TlIn4I5 (R-3m)

The starting structure is a calculated one from the Alexandria database (agm003655155).

Method
We optimised the atoms and lattice with plane-wave HSE06 in our DFT code, keeping the symmetry. For comparison we relaxed it with r2SCAN (our DFT code) and the machine-learned potential PET-OMat-S.

Computing times, on virtual CPUs of a shared AMD EPYC server
Method | k-points | One run
HSE06 (our DFT code) | 3×3×3 | 74 s on 2 CPUs
r2SCAN (our DFT code) | 6×6×6 | 81 s on 1 CPU
LAK (VASP) | 6×6×6 | not given
PBEsol0 (our DFT code) | 3×3×3 | 53 s on 2 CPUs
PET-OMat-S | n/a | under 1 s on 1 CPU
One run is the wall time to compute the 10-atom cell from scratch, at fixed geometry with those k-points, plus any analysis of its bands, orbitals and charges, which differs between methods. Semilocal runs correct the energies, forces and stresses of HSE06 (our DFT code) and PBEsol0 (our DFT code) for a coarse k-mesh, and a single run's time leaves them out.

Spin-orbit coupling is left out of the properties listed below, though the crystal holds I and Tl. The formation energy's elemental references include the I2 molecule. The HSE06 k-mesh is coarse, which can put its gap about 0.05 eV off.

Structure
The crystal is trigonal (R-3m). Its primitive cell in JSON:
{"lattice_angstrom": [[-4.9829, 0.0, 0.0], [2.4914, -4.3153, 0.0], [2.4914, 1.4384, 20.3624]], "species": ["In", "In", "In", "In", "I", "I", "I", "I", "I", "Tl"], "fractional": [[0.3996, 0.1998, 0.5995], [0.6004, 0.8002, 0.4005], [0.801, 0.4005, 0.2016], [0.1989, 0.5995, 0.7984], [0.0, 0.5, 0.5], [0.2007, 0.1004, 0.301], [0.7993, 0.8996, 0.699], [0.5987, 0.2994, 0.8981], [0.4013, 0.7006, 0.1019], [0.0, 0.0, 0.0]]}

Properties
Method | Band gap (eV) | Formation energy (eV/atom) | Volume per atom (Å³) | Bulk modulus (GPa)
HSE06 | 1.99 | −0.621 | 43.78 | 14
r2SCAN | 1.60 | −0.673 | 42.72 | 16
PET-OMat-S | n/a | −0.625 | 44.02 | 13

In HSE06 the gap is direct. PBEsol in our DFT code disagrees on the band gap, giving 0.97 eV. Local-orbital WC in the program SIESTA disagrees on the band gap, giving 1.00 eV.

Stability
At 0 K, PBEsol in our DFT code finds a vibration that is very soft or unstable, though local-orbital WC in the program SIESTA finds no imaginary vibration at the zone centre.